Relaxed structures: C9H9NO2

Biaxial strain was applied to C9H9NO2 in the (001) plane. Positive strain is tensile. The atoms and the rest of the lattice relaxed, so that the only stress is the imposed one.

C9H9NO2 (P-1), relaxed in HSE06+D3 (VASP):
{"group": "P-1", "cell": {"a": 7.354, "b": 8.064, "c": 8.151, "alpha": 60.98, "beta": 74.08, "gamma": 63.37}, "sites": [["C", "2i", 0.0249, 0.1707, 0.7222], ["C", "2i", 0.0588, 0.657, 0.6488], ["C", "2i", 0.1204, 0.174, 0.4142], ["C", "2i", 0.1549, 0.6608, 0.3407], ["C", "2i", 0.1613, 0.09, 0.6012], ["C", "2i", 0.1951, 0.5741, 0.5281], ["C", "2i", 0.2433, 0.1953, 0.0811], ["C", "2i", 0.2679, 0.0802, 0.288], ["C", "2i", 0.2974, 0.586, 0.1997], ["H", "2i", 0.0568, 0.1029, 0.8674], ["H", "2i", 0.0889, 0.2383, 0.0501], ["H", "2i", 0.095, 0.5905, 0.7926], ["H", "2i", 0.27, 0.336, 0.03], ["H", "2i", 0.3018, 0.9624, 0.6508], ["H", "2i", 0.3322, 0.4423, 0.5832], ["H", "2i", 0.352, 0.1043, 0.0071], ["H", "2i", 0.4354, 0.6261, 0.842], ["H", "2i", 0.4929, 0.3281, 0.3947], ["N", "2i", 0.4639, 0.4174, 0.2579], ["O", "2i", 0.2594, 0.683, 0.0311], ["O", "2i", 0.4077, 0.9146, 0.3521]]}

C9H9NO2 (P-1), relaxed in rVV10 (our DFT code):
{"group": "P-1", "cell": {"a": 7.368, "b": 7.773, "c": 8.072, "alpha": 61.94, "beta": 75.39, "gamma": 64.68}, "sites": [["C", "2i", 0.0292, 0.1663, 0.7222], ["C", "2i", 0.0542, 0.6603, 0.6531], ["C", "2i", 0.1266, 0.1706, 0.4103], ["C", "2i", 0.1514, 0.6645, 0.3413], ["C", "2i", 0.1667, 0.0862, 0.5997], ["C", "2i", 0.1915, 0.5774, 0.531], ["C", "2i", 0.248, 0.1948, 0.0741], ["C", "2i", 0.2747, 0.0775, 0.2826], ["C", "2i", 0.2944, 0.5894, 0.1996], ["H", "2i", 0.0611, 0.0973, 0.8688], ["H", "2i", 0.0905, 0.5941, 0.7981], ["H", "2i", 0.0942, 0.2359, 0.0427], ["H", "2i", 0.273, 0.3422, 0.0232], ["H", "2i", 0.308, 0.9597, 0.6497], ["H", "2i", 0.3291, 0.4456, 0.5864], ["H", "2i", 0.3556, 0.1025, 0.9985], ["H", "2i", 0.4358, 0.6241, 0.842], ["H", "2i", 0.4929, 0.329, 0.3974], ["N", "2i", 0.4632, 0.42, 0.2588], ["O", "2i", 0.2558, 0.6858, 0.0288], ["O", "2i", 0.4175, 0.9102, 0.3463]]}

C9H9NO2 (P-1), relaxed in r2SCAN+D3(BJ) (our DFT code):
{"group": "P-1", "cell": {"a": 7.214, "b": 7.886, "c": 8.177, "alpha": 61.2, "beta": 81.27, "gamma": 64.75}, "sites": [["C", "2i", 0.0246, 0.8928, 0.2749], ["C", "2i", 0.0613, 0.2997, 0.3544], ["C", "2i", 0.1184, 0.5924, 0.5825], ["C", "2i", 0.1557, 0.9997, 0.6622], ["C", "2i", 0.16, 0.6921, 0.3956], ["C", "2i", 0.1972, 0.0973, 0.4751], ["C", "2i", 0.2397, 0.2856, 0.9141], ["C", "2i", 0.2657, 0.3739, 0.708], ["C", "2i", 0.2969, 0.7854, 0.8024], ["H", "2i", 0.0575, 0.9681, 0.1304], ["H", "2i", 0.0852, 0.2907, 0.9451], ["H", "2i", 0.0975, 0.3744, 0.2108], ["H", "2i", 0.2602, 0.3835, 0.9634], ["H", "2i", 0.3007, 0.6122, 0.3465], ["H", "2i", 0.3347, 0.019, 0.4205], ["H", "2i", 0.3523, 0.1233, 0.9883], ["H", "2i", 0.4353, 0.4685, 0.1561], ["H", "2i", 0.496, 0.7207, 0.6084], ["N", "2i", 0.4653, 0.6744, 0.7445], ["O", "2i", 0.2571, 0.7147, 0.9699], ["O", "2i", 0.406, 0.2712, 0.6442]]}

C9H9NO2 (P-1), -2.4% biaxial strain in the (001) plane, relaxed in HSE06+D3 (VASP):
{"group": "P-1", "cell": {"a": 7.12, "b": 7.924, "c": 8.303, "alpha": 104.0, "beta": 105.06, "gamma": 116.67}, "sites": [["C", "2i", 0.1122, 0.4127, 0.1974], ["C", "2i", 0.1816, 0.3394, 0.3374], ["C", "2i", 0.1942, 0.1662, 0.2785], ["C", "2i", 0.2305, 0.4334, 0.5207], ["C", "2i", 0.2516, 0.0872, 0.3998], ["C", "2i", 0.2863, 0.3523, 0.6417], ["C", "2i", 0.2955, 0.1774, 0.5825], ["C", "2i", 0.3475, 0.0826, 0.7077], ["C", "2i", 0.4352, 0.2003, 0.9089], ["H", "2i", 0.0559, 0.6293, 0.1535], ["H", "2i", 0.1577, 0.0932, 0.1367], ["H", "2i", 0.1674, 0.6733, 0.3852], ["H", "2i", 0.2267, 0.5703, 0.573], ["H", "2i", 0.2662, 0.9563, 0.3539], ["H", "2i", 0.312, 0.2347, 0.9382], ["H", "2i", 0.3202, 0.4255, 0.7828], ["H", "2i", 0.4013, 0.6517, 0.0431], ["H", "2i", 0.4635, 0.1117, 0.9828], ["N", "2i", 0.1115, 0.5845, 0.2519], ["O", "2i", 0.056, 0.3127, 0.0334], ["O", "2i", 0.3201, 0.9121, 0.646]]}

C9H9NO2 (P-1), -2.4% biaxial strain in the (001) plane, relaxed in rVV10 (our DFT code):
{"group": "P-1", "cell": {"a": 7.195, "b": 7.583, "c": 8.166, "alpha": 63.12, "beta": 76.36, "gamma": 64.68}, "sites": [["C", "2i", 0.0344, 0.1616, 0.7196], ["C", "2i", 0.0584, 0.655, 0.6483], ["C", "2i", 0.1276, 0.1721, 0.4105], ["C", "2i", 0.152, 0.6663, 0.3393], ["C", "2i", 0.1726, 0.0836, 0.5958], ["C", "2i", 0.1965, 0.5738, 0.5251], ["C", "2i", 0.2428, 0.1973, 0.0796], ["C", "2i", 0.2754, 0.0779, 0.2828], ["C", "2i", 0.296, 0.5925, 0.1978], ["H", "2i", 0.0703, 0.0886, 0.8631], ["H", "2i", 0.0863, 0.2319, 0.0501], ["H", "2i", 0.0978, 0.5839, 0.7907], ["H", "2i", 0.2594, 0.3512, 0.0321], ["H", "2i", 0.3189, 0.9557, 0.6416], ["H", "2i", 0.3377, 0.4383, 0.5774], ["H", "2i", 0.3553, 0.1063, 0.003], ["H", "2i", 0.428, 0.6251, 0.846], ["H", "2i", 0.4967, 0.668, 0.6114], ["N", "2i", 0.4706, 0.421, 0.2533], ["O", "2i", 0.2527, 0.6904, 0.0312], ["O", "2i", 0.4218, 0.9065, 0.3432]]}

C9H9NO2 (P-1), -2.4% biaxial strain in the (001) plane, relaxed in r2SCAN+D3(BJ) (our DFT code):
{"group": "P-1", "cell": {"a": 6.991, "b": 7.742, "c": 8.232, "alpha": 62.88, "beta": 81.56, "gamma": 64.76}, "sites": [["C", "2i", 0.0266, 0.8875, 0.2762], ["C", "2i", 0.0686, 0.2843, 0.3608], ["C", "2i", 0.1164, 0.5991, 0.58], ["C", "2i", 0.16, 0.9973, 0.6649], ["C", "2i", 0.1627, 0.6888, 0.3972], ["C", "2i", 0.2061, 0.0841, 0.4819], ["C", "2i", 0.2337, 0.3022, 0.906], ["C", "2i", 0.264, 0.3816, 0.7049], ["C", "2i", 0.3018, 0.7859, 0.8044], ["H", "2i", 0.0638, 0.9548, 0.135], ["H", "2i", 0.0782, 0.2966, 0.9358], ["H", "2i", 0.1078, 0.35, 0.2199], ["H", "2i", 0.24, 0.4116, 0.9522], ["H", "2i", 0.3087, 0.6031, 0.3519], ["H", "2i", 0.3474, 0.9987, 0.4302], ["H", "2i", 0.3564, 0.1446, 0.9803], ["H", "2i", 0.4262, 0.4755, 0.1521], ["H", "2i", 0.4909, 0.2898, 0.3831], ["N", "2i", 0.4753, 0.6676, 0.7498], ["O", "2i", 0.2572, 0.7233, 0.9678], ["O", "2i", 0.4076, 0.2716, 0.6436]]}

C9H9NO2 (P-1), -1.2% biaxial strain in the (001) plane, relaxed in HSE06+D3 (VASP):
{"group": "P-1", "cell": {"a": 7.208, "b": 8.022, "c": 8.268, "alpha": 104.17, "beta": 105.36, "gamma": 116.67}, "sites": [["C", "2i", 0.1147, 0.4141, 0.1978], ["C", "2i", 0.1828, 0.3403, 0.3375], ["C", "2i", 0.1945, 0.1688, 0.2766], ["C", "2i", 0.2304, 0.4315, 0.5223], ["C", "2i", 0.2503, 0.0889, 0.397], ["C", "2i", 0.2846, 0.3497, 0.6425], ["C", "2i", 0.2938, 0.1769, 0.5813], ["C", "2i", 0.3462, 0.0827, 0.7061], ["C", "2i", 0.4358, 0.1998, 0.9095], ["H", "2i", 0.0585, 0.6282, 0.1551], ["H", "2i", 0.1587, 0.0979, 0.1336], ["H", "2i", 0.1725, 0.674, 0.3884], ["H", "2i", 0.2261, 0.5665, 0.576], ["H", "2i", 0.2637, 0.9591, 0.3492], ["H", "2i", 0.3154, 0.2348, 0.9401], ["H", "2i", 0.3171, 0.4205, 0.7846], ["H", "2i", 0.4015, 0.6541, 0.0416], ["H", "2i", 0.4637, 0.1118, 0.983], ["N", "2i", 0.115, 0.5845, 0.2539], ["O", "2i", 0.058, 0.3153, 0.0321], ["O", "2i", 0.3184, 0.914, 0.643]]}

C9H9NO2 (P-1), -1.2% biaxial strain in the (001) plane, relaxed in rVV10 (our DFT code):
{"group": "P-1", "cell": {"a": 7.284, "b": 7.676, "c": 8.117, "alpha": 62.47, "beta": 75.88, "gamma": 64.68}, "sites": [["C", "2i", 0.0318, 0.165, 0.7206], ["C", "2i", 0.057, 0.6579, 0.6509], ["C", "2i", 0.1266, 0.1714, 0.4103], ["C", "2i", 0.1519, 0.6646, 0.3406], ["C", "2i", 0.1695, 0.0856, 0.5976], ["C", "2i", 0.1944, 0.5754, 0.5284], ["C", "2i", 0.2447, 0.1942, 0.077], ["C", "2i", 0.2744, 0.0771, 0.2831], ["C", "2i", 0.2953, 0.5903, 0.199], ["H", "2i", 0.0659, 0.0943, 0.8657], ["H", "2i", 0.0887, 0.2349, 0.0467], ["H", "2i", 0.0952, 0.59, 0.7945], ["H", "2i", 0.2691, 0.3433, 0.0262], ["H", "2i", 0.3135, 0.9587, 0.6456], ["H", "2i", 0.3341, 0.442, 0.5823], ["H", "2i", 0.3527, 0.1002, 0.0021], ["H", "2i", 0.4322, 0.6252, 0.844], ["H", "2i", 0.4978, 0.3286, 0.3934], ["N", "2i", 0.4667, 0.4194, 0.2563], ["O", "2i", 0.2545, 0.6882, 0.0301], ["O", "2i", 0.4193, 0.908, 0.3456]]}

C9H9NO2 (P-1), -1.2% biaxial strain in the (001) plane, relaxed in r2SCAN+D3(BJ) (our DFT code):
{"group": "P-1", "cell": {"a": 7.077, "b": 7.837, "c": 8.205, "alpha": 62.33, "beta": 81.42, "gamma": 64.76}, "sites": [["C", "2i", 0.0241, 0.8921, 0.2742], ["C", "2i", 0.0677, 0.2875, 0.3601], ["C", "2i", 0.1148, 0.5999, 0.5786], ["C", "2i", 0.1594, 0.6932, 0.3943], ["C", "2i", 0.1597, 0.9963, 0.6648], ["C", "2i", 0.2042, 0.0871, 0.4804], ["C", "2i", 0.234, 0.3004, 0.9062], ["C", "2i", 0.2621, 0.383, 0.703], ["C", "2i", 0.3006, 0.7845, 0.8041], ["H", "2i", 0.0599, 0.9625, 0.1319], ["H", "2i", 0.0791, 0.298, 0.9368], ["H", "2i", 0.1058, 0.3565, 0.2182], ["H", "2i", 0.2452, 0.4052, 0.9537], ["H", "2i", 0.303, 0.6102, 0.347], ["H", "2i", 0.3439, 0.0049, 0.4272], ["H", "2i", 0.3535, 0.1422, 0.9797], ["H", "2i", 0.4301, 0.4732, 0.1536], ["H", "2i", 0.4955, 0.2877, 0.3863], ["N", "2i", 0.4716, 0.6692, 0.7479], ["O", "2i", 0.2578, 0.7193, 0.969], ["O", "2i", 0.4039, 0.2765, 0.6403]]}

C9H9NO2 (P-1), +1.2% biaxial strain in the (001) plane, relaxed in HSE06+D3 (VASP):
{"group": "P-1", "cell": {"a": 7.384, "b": 8.186, "c": 8.216, "alpha": 104.05, "beta": 116.67, "gamma": 106.53}, "sites": [["C", "2i", 0.1179, 0.1992, 0.4151], ["C", "2i", 0.1842, 0.3393, 0.3402], ["C", "2i", 0.1953, 0.2752, 0.173], ["C", "2i", 0.2297, 0.527, 0.4254], ["C", "2i", 0.2495, 0.395, 0.0921], ["C", "2i", 0.2824, 0.6468, 0.3428], ["C", "2i", 0.2925, 0.5824, 0.1752], ["C", "2i", 0.3472, 0.7082, 0.0829], ["C", "2i", 0.4409, 0.9163, 0.1985], ["H", "2i", 0.063, 0.1587, 0.6253], ["H", "2i", 0.1606, 0.1298, 0.1067], ["H", "2i", 0.181, 0.3958, 0.6716], ["H", "2i", 0.2239, 0.5828, 0.5558], ["H", "2i", 0.2615, 0.3442, 0.9651], ["H", "2i", 0.3124, 0.7908, 0.4084], ["H", "2i", 0.3272, 0.948, 0.2369], ["H", "2i", 0.3962, 0.033, 0.6601], ["H", "2i", 0.4665, 0.9903, 0.1115], ["N", "2i", 0.1203, 0.2585, 0.5823], ["O", "2i", 0.0594, 0.0299, 0.3192], ["O", "2i", 0.3201, 0.6428, 0.9183]]}

C9H9NO2 (P-1), +1.2% biaxial strain in the (001) plane, relaxed in rVV10 (our DFT code):
{"group": "P-1", "cell": {"a": 7.461, "b": 7.863, "c": 8.043, "alpha": 61.2, "beta": 74.63, "gamma": 64.68}, "sites": [["C", "2i", 0.027, 0.1694, 0.7226], ["C", "2i", 0.0527, 0.663, 0.6553], ["C", "2i", 0.1259, 0.1706, 0.4095], ["C", "2i", 0.1513, 0.6638, 0.3423], ["C", "2i", 0.1641, 0.0888, 0.6004], ["C", "2i", 0.1895, 0.5798, 0.5334], ["C", "2i", 0.2501, 0.1942, 0.0706], ["C", "2i", 0.2741, 0.0783, 0.2817], ["C", "2i", 0.2939, 0.5884, 0.2003], ["H", "2i", 0.0572, 0.1029, 0.8704], ["H", "2i", 0.0878, 0.5995, 0.8012], ["H", "2i", 0.098, 0.2372, 0.0391], ["H", "2i", 0.2782, 0.3394, 0.0172], ["H", "2i", 0.3032, 0.9636, 0.6517], ["H", "2i", 0.3258, 0.4505, 0.5897], ["H", "2i", 0.3557, 0.1015, 0.9956], ["H", "2i", 0.4394, 0.6233, 0.8403], ["H", "2i", 0.4877, 0.3287, 0.4012], ["N", "2i", 0.4598, 0.4203, 0.261], ["O", "2i", 0.2576, 0.6841, 0.0276], ["O", "2i", 0.4152, 0.9132, 0.3468]]}

C9H9NO2 (P-1), +1.2% biaxial strain in the (001) plane, relaxed in r2SCAN+D3(BJ) (our DFT code):
{"group": "P-1", "cell": {"a": 7.249, "b": 8.026, "c": 8.159, "alpha": 60.89, "beta": 81.41, "gamma": 64.76}, "sites": [["C", "2i", 0.0213, 0.8983, 0.2728], ["C", "2i", 0.0631, 0.2986, 0.3557], ["C", "2i", 0.1147, 0.5966, 0.5798], ["C", "2i", 0.1554, 0.6983, 0.3922], ["C", "2i", 0.1571, 0.9971, 0.6629], ["C", "2i", 0.198, 0.0971, 0.4754], ["C", "2i", 0.2382, 0.2895, 0.9121], ["C", "2i", 0.2614, 0.3797, 0.7045], ["C", "2i", 0.2971, 0.7835, 0.8026], ["H", "2i", 0.0536, 0.9758, 0.1279], ["H", "2i", 0.0848, 0.2943, 0.944], ["H", "2i", 0.0988, 0.375, 0.2117], ["H", "2i", 0.2603, 0.3841, 0.9624], ["H", "2i", 0.2943, 0.6204, 0.3418], ["H", "2i", 0.3342, 0.0213, 0.4199], ["H", "2i", 0.3509, 0.1293, 0.9852], ["H", "2i", 0.4379, 0.4674, 0.157], ["H", "2i", 0.4934, 0.7213, 0.6067], ["N", "2i", 0.4632, 0.6746, 0.7435], ["O", "2i", 0.2584, 0.7115, 0.9709], ["O", "2i", 0.3995, 0.28, 0.6392]]}

C9H9NO2 (P-1), +2.4% biaxial strain in the (001) plane, relaxed in HSE06+D3 (VASP):
{"group": "P-1", "cell": {"a": 7.473, "b": 8.131, "c": 8.148, "alpha": 118.55, "beta": 98.99, "gamma": 107.65}, "sites": [["C", "2i", 0.0221, 0.1019, 0.8248], ["C", "2i", 0.0565, 0.686, 0.3377], ["C", "2i", 0.1194, 0.4131, 0.8263], ["C", "2i", 0.154, 0.9971, 0.3391], ["C", "2i", 0.1575, 0.3038, 0.9061], ["C", "2i", 0.1918, 0.8893, 0.4206], ["C", "2i", 0.2465, 0.7296, 0.8049], ["C", "2i", 0.2667, 0.6317, 0.9181], ["C", "2i", 0.2957, 0.2136, 0.4144], ["H", "2i", 0.0516, 0.0188, 0.8884], ["H", "2i", 0.0909, 0.6032, 0.3999], ["H", "2i", 0.0947, 0.7173, 0.7625], ["H", "2i", 0.275, 0.6468, 0.6671], ["H", "2i", 0.2946, 0.3771, 0.0309], ["H", "2i", 0.3267, 0.9603, 0.5478], ["H", "2i", 0.3546, 0.8923, 0.8933], ["H", "2i", 0.4424, 0.5375, 0.3761], ["H", "2i", 0.4822, 0.2681, 0.6696], ["N", "2i", 0.4571, 0.3185, 0.5804], ["O", "2i", 0.2621, 0.2906, 0.3196], ["O", "2i", 0.4032, 0.7269, 0.0796]]}

C9H9NO2 (P-1), +2.4% biaxial strain in the (001) plane, relaxed in rVV10 (our DFT code):
{"group": "P-1", "cell": {"a": 7.55, "b": 7.956, "c": 8.016, "alpha": 60.53, "beta": 73.93, "gamma": 64.67}, "sites": [["C", "2i", 0.025, 0.1719, 0.7232], ["C", "2i", 0.051, 0.6654, 0.6573], ["C", "2i", 0.1254, 0.1708, 0.4088], ["C", "2i", 0.151, 0.6637, 0.3431], ["C", "2i", 0.1617, 0.091, 0.6011], ["C", "2i", 0.1874, 0.5824, 0.5354], ["C", "2i", 0.2528, 0.1951, 0.0671], ["C", "2i", 0.2738, 0.0796, 0.2806], ["C", "2i", 0.2933, 0.5881, 0.2009], ["H", "2i", 0.0536, 0.1076, 0.872], ["H", "2i", 0.0848, 0.6042, 0.804], ["H", "2i", 0.1028, 0.2382, 0.0351], ["H", "2i", 0.2815, 0.339, 0.0125], ["H", "2i", 0.2988, 0.9673, 0.6537], ["H", "2i", 0.3223, 0.4556, 0.5925], ["H", "2i", 0.3579, 0.1034, 0.9919], ["H", "2i", 0.4429, 0.6223, 0.8385], ["H", "2i", 0.4826, 0.3296, 0.4048], ["N", "2i", 0.4564, 0.4212, 0.2632], ["O", "2i", 0.2594, 0.6827, 0.0263], ["O", "2i", 0.4128, 0.9163, 0.347]]}

C9H9NO2 (P-1), +2.4% biaxial strain in the (001) plane, relaxed in r2SCAN+D3(BJ) (our DFT code):
{"group": "P-1", "cell": {"a": 7.337, "b": 8.086, "c": 8.121, "alpha": 60.21, "beta": 64.75, "gamma": 82.05}, "sites": [["C", "2i", 0.0209, 0.2754, 0.8977], ["C", "2i", 0.058, 0.3489, 0.3103], ["C", "2i", 0.1172, 0.5853, 0.5889], ["C", "2i", 0.1548, 0.659, 0.0015], ["C", "2i", 0.1553, 0.3957, 0.6962], ["C", "2i", 0.1928, 0.4694, 0.1073], ["C", "2i", 0.2435, 0.9219, 0.2734], ["C", "2i", 0.2642, 0.7111, 0.3707], ["C", "2i", 0.2953, 0.8002, 0.7859], ["H", "2i", 0.0506, 0.1288, 0.9797], ["H", "2i", 0.0897, 0.9524, 0.2868], ["H", "2i", 0.0921, 0.2037, 0.3915], ["H", "2i", 0.2765, 0.9777, 0.357], ["H", "2i", 0.2918, 0.3441, 0.6212], ["H", "2i", 0.3273, 0.413, 0.0348], ["H", "2i", 0.3493, 0.9943, 0.1102], ["H", "2i", 0.4422, 0.1596, 0.4633], ["H", "2i", 0.4853, 0.6006, 0.7298], ["N", "2i", 0.4584, 0.7397, 0.6803], ["O", "2i", 0.2601, 0.9713, 0.7098], ["O", "2i", 0.4011, 0.6442, 0.2757]]}

C9H9NO2 (P-1), +2.4% biaxial strain in the (001) plane, other dimensions held, relaxed in HSE06+D3 (VASP):
{"group": "P-1", "cell": {"a": 7.471, "b": 8.255, "c": 8.298, "alpha": 119.67, "beta": 99.87, "gamma": 106.3}, "sites": [["C", "2i", 0.0173, 0.0954, 0.8231], ["C", "2i", 0.0641, 0.703, 0.3443], ["C", "2i", 0.1114, 0.3982, 0.8218], ["C", "2i", 0.151, 0.294, 0.9037], ["C", "2i", 0.159, 0.0056, 0.3423], ["C", "2i", 0.1981, 0.9032, 0.4263], ["C", "2i", 0.2355, 0.7087, 0.8023], ["C", "2i", 0.2572, 0.614, 0.9144], ["C", "2i", 0.2988, 0.2184, 0.4165], ["H", "2i", 0.0482, 0.0161, 0.8883], ["H", "2i", 0.0855, 0.7034, 0.765], ["H", "2i", 0.0994, 0.625, 0.4094], ["H", "2i", 0.2569, 0.6211, 0.6621], ["H", "2i", 0.2883, 0.3688, 0.0298], ["H", "2i", 0.3329, 0.976, 0.5551], ["H", "2i", 0.3473, 0.8679, 0.8907], ["H", "2i", 0.4399, 0.5339, 0.375], ["H", "2i", 0.4896, 0.2785, 0.6722], ["N", "2i", 0.4612, 0.3253, 0.5828], ["O", "2i", 0.2622, 0.2908, 0.3208], ["O", "2i", 0.3936, 0.7102, 0.0767]]}

C9H9NO2 (P-1), +2.4% biaxial strain in the (001) plane, other dimensions held, relaxed in rVV10 (our DFT code):
{"group": "P-1", "cell": {"a": 7.549, "b": 7.956, "c": 8.113, "alpha": 61.39, "beta": 75.1, "gamma": 64.68}, "sites": [["C", "2i", 0.0219, 0.173, 0.7265], ["C", "2i", 0.0561, 0.6604, 0.6488], ["C", "2i", 0.1199, 0.1738, 0.4169], ["C", "2i", 0.1541, 0.6612, 0.339], ["C", "2i", 0.1572, 0.0924, 0.6065], ["C", "2i", 0.1915, 0.578, 0.5287], ["C", "2i", 0.2443, 0.1948, 0.0822], ["C", "2i", 0.2667, 0.0812, 0.2917], ["C", "2i", 0.295, 0.5863, 0.199], ["H", "2i", 0.0514, 0.1076, 0.8731], ["H", "2i", 0.0904, 0.5966, 0.7939], ["H", "2i", 0.0954, 0.2339, 0.0488], ["H", "2i", 0.268, 0.3401, 0.0296], ["H", "2i", 0.2942, 0.9674, 0.6585], ["H", "2i", 0.326, 0.4496, 0.5854], ["H", "2i", 0.352, 0.1026, 0.0101], ["H", "2i", 0.4412, 0.6226, 0.8406], ["H", "2i", 0.4882, 0.3289, 0.398], ["N", "2i", 0.4592, 0.4196, 0.2596], ["O", "2i", 0.2588, 0.6808, 0.0279], ["O", "2i", 0.4051, 0.9171, 0.3578]]}

C9H9NO2 (P-1), +2.4% biaxial strain in the (001) plane, other dimensions held, relaxed in r2SCAN+D3(BJ) (our DFT code):
{"group": "P-1", "cell": {"a": 7.335, "b": 8.122, "c": 8.236, "alpha": 61.03, "beta": 81.14, "gamma": 64.76}, "sites": [["C", "2i", 0.0149, 0.9062, 0.2689], ["C", "2i", 0.0687, 0.2878, 0.363], ["C", "2i", 0.1065, 0.6087, 0.5719], ["C", "2i", 0.147, 0.709, 0.386], ["C", "2i", 0.1614, 0.9906, 0.6664], ["C", "2i", 0.2018, 0.0892, 0.4806], ["C", "2i", 0.2284, 0.3039, 0.8996], ["C", "2i", 0.2515, 0.3947, 0.6939], ["C", "2i", 0.2993, 0.7799, 0.8041], ["H", "2i", 0.047, 0.9831, 0.1255], ["H", "2i", 0.0777, 0.3051, 0.9318], ["H", "2i", 0.104, 0.3626, 0.2201], ["H", "2i", 0.2473, 0.3973, 0.9512], ["H", "2i", 0.284, 0.6319, 0.3352], ["H", "2i", 0.3364, 0.0144, 0.4249], ["H", "2i", 0.3417, 0.1468, 0.9694], ["H", "2i", 0.4395, 0.4678, 0.1568], ["H", "2i", 0.4944, 0.7169, 0.6098], ["N", "2i", 0.4633, 0.6718, 0.745], ["O", "2i", 0.2608, 0.7094, 0.9708], ["O", "2i", 0.3879, 0.2973, 0.6278]]}
